Relaxed structures: Ge9C7

In Ge9C7, every Ge atom was replaced by Si or Sn. Each began in the structure of Ge9C7, and the atoms and the lattice relaxed within its symmetry.

Ge9C7 (P3m1), unstable to distortion according to a learned potential, relaxed in rev-vdW-DF2 (VASP):
{"group": "P3m1", "cell": {"a": 2.949, "c": 29.429}, "sites": [["C", "1a", 0, 0, 0.1862], ["C", "1a", 0, 0, 0.6138], ["C", "1a", 0, 0, 0.7262], ["C", "1a", 0, 0, 0.7776], ["C", "1a", 0, 0, 0.8892], ["C", "1b", "1/3", "2/3", 0.7084], ["C", "1c", "2/3", "1/3", 0.8729], ["Ge", "1a", 0, 0, 0.2532], ["Ge", "1a", 0, 0, 0.5461], ["Ge", "1a", 0, 0, 0.9601], ["Ge", "1b", "1/3", "2/3", 0.0709], ["Ge", "1b", "1/3", "2/3", 0.158], ["Ge", "1b", "1/3", "2/3", 0.6404], ["Ge", "1c", "2/3", "1/3", 0.3508], ["Ge", "1c", "2/3", "1/3", 0.4412], ["Ge", "1c", "2/3", "1/3", 0.8051]]}

Si9C7 (P3m1), unstable to distortion according to a learned potential, relaxed in r2SCAN+rVV10 (VASP):
{"group": "P3m1", "cell": {"a": 2.83, "c": 25.957}, "sites": [["C", "1a", 0, 0, 0.2007], ["C", "1a", 0, 0, 0.5957], ["C", "1a", 0, 0, 0.7164], ["C", "1a", 0, 0, 0.7757], ["C", "1a", 0, 0, 0.8962], ["C", "1b", "1/3", "2/3", 0.6961], ["C", "1c", "2/3", "1/3", 0.8769], ["Si", "1a", 0, 0, 0.2727], ["Si", "1a", 0, 0, 0.5234], ["Si", "1a", 0, 0, 0.9716], ["Si", "1b", "1/3", "2/3", 0.0799], ["Si", "1b", "1/3", "2/3", 0.1728], ["Si", "1b", "1/3", "2/3", 0.6227], ["Si", "1c", "2/3", "1/3", 0.3506], ["Si", "1c", "2/3", "1/3", 0.4452], ["Si", "1c", "2/3", "1/3", 0.8034]]}

Si9C7 (P3m1), unstable to distortion according to a learned potential, relaxed in rev-vdW-DF2 (VASP):
{"group": "P3m1", "cell": {"a": 2.829, "c": 26.887}, "sites": [["C", "1a", 0, 0, 0.1905], ["C", "1a", 0, 0, 0.6041], ["C", "1a", 0, 0, 0.7214], ["C", "1a", 0, 0, 0.7787], ["C", "1a", 0, 0, 0.8958], ["C", "1b", "1/3", "2/3", 0.702], ["C", "1c", "2/3", "1/3", 0.8775], ["Si", "1a", 0, 0, 0.2602], ["Si", "1a", 0, 0, 0.5341], ["Si", "1a", 0, 0, 0.9692], ["Si", "1b", "1/3", "2/3", 0.0728], ["Si", "1b", "1/3", "2/3", 0.1631], ["Si", "1b", "1/3", "2/3", 0.6307], ["Si", "1c", "2/3", "1/3", 0.3498], ["Si", "1c", "2/3", "1/3", 0.4437], ["Si", "1c", "2/3", "1/3", 0.8062]]}

Sn9C7 (P3m1), unstable to distortion according to a learned potential, relaxed in rev-vdW-DF2 (VASP):
{"group": "P3m1", "cell": {"a": 3.241, "c": 31.905}, "sites": [["C", "1a", 0, 0, 0.1864], ["C", "1a", 0, 0, 0.6134], ["C", "1a", 0, 0, 0.7289], ["C", "1a", 0, 0, 0.7749], ["C", "1a", 0, 0, 0.8892], ["C", "1b", "1/3", "2/3", 0.7113], ["C", "1c", "2/3", "1/3", 0.8735], ["Sn", "1a", 0, 0, 0.2543], ["Sn", "1a", 0, 0, 0.5448], ["Sn", "1a", 0, 0, 0.9609], ["Sn", "1b", "1/3", "2/3", 0.0625], ["Sn", "1b", "1/3", "2/3", 0.1553], ["Sn", "1b", "1/3", "2/3", 0.6426], ["Sn", "1c", "2/3", "1/3", 0.3501], ["Sn", "1c", "2/3", "1/3", 0.447], ["Sn", "1c", "2/3", "1/3", 0.8049]]}

Si9C7 (P3m1), held on the lattice of Ge9C7, relaxed in r2SCAN+rVV10 (VASP) (doubtful: a control may not isolate what it is meant to, or may not be quite as described):
{"group": "P3m1", "cell": {"a": 2.933, "c": 29.361}, "sites": [["C", "1a", 0, 0, 0.2494], ["C", "1a", 0, 0, 0.5899], ["C", "1a", 0, 0, 0.6956], ["C", "1a", 0, 0, 0.748], ["C", "1a", 0, 0, 0.8538], ["C", "1b", "1/3", "2/3", 0.6772], ["C", "1c", "2/3", "1/3", 0.8362], ["Si", "1a", 0, 0, 0.3128], ["Si", "1a", 0, 0, 0.5258], ["Si", "1a", 0, 0, 0.92], ["Si", "1b", "1/3", "2/3", 0.1437], ["Si", "1b", "1/3", "2/3", 0.2255], ["Si", "1b", "1/3", "2/3", 0.6125], ["Si", "1c", "2/3", "1/3", 0.3753], ["Si", "1c", "2/3", "1/3", 0.4628], ["Si", "1c", "2/3", "1/3", 0.7715]]}

Si9C7 (P3m1), held on the lattice of Ge9C7, relaxed in rev-vdW-DF2 (VASP) (doubtful: a control may not isolate what it is meant to, or may not be quite as described):
{"group": "P3m1", "cell": {"a": 2.949, "c": 29.419}, "sites": [["C", "1a", 0, 0, 0.2476], ["C", "1a", 0, 0, 0.5906], ["C", "1a", 0, 0, 0.6965], ["C", "1a", 0, 0, 0.7488], ["C", "1a", 0, 0, 0.8547], ["C", "1b", "1/3", "2/3", 0.6782], ["C", "1c", "2/3", "1/3", 0.8374], ["Si", "1a", 0, 0, 0.3111], ["Si", "1a", 0, 0, 0.5263], ["Si", "1a", 0, 0, 0.9213], ["Si", "1b", "1/3", "2/3", 0.1413], ["Si", "1b", "1/3", "2/3", 0.2234], ["Si", "1b", "1/3", "2/3", 0.6133], ["Si", "1c", "2/3", "1/3", 0.3744], ["Si", "1c", "2/3", "1/3", 0.4625], ["Si", "1c", "2/3", "1/3", 0.7725]]}
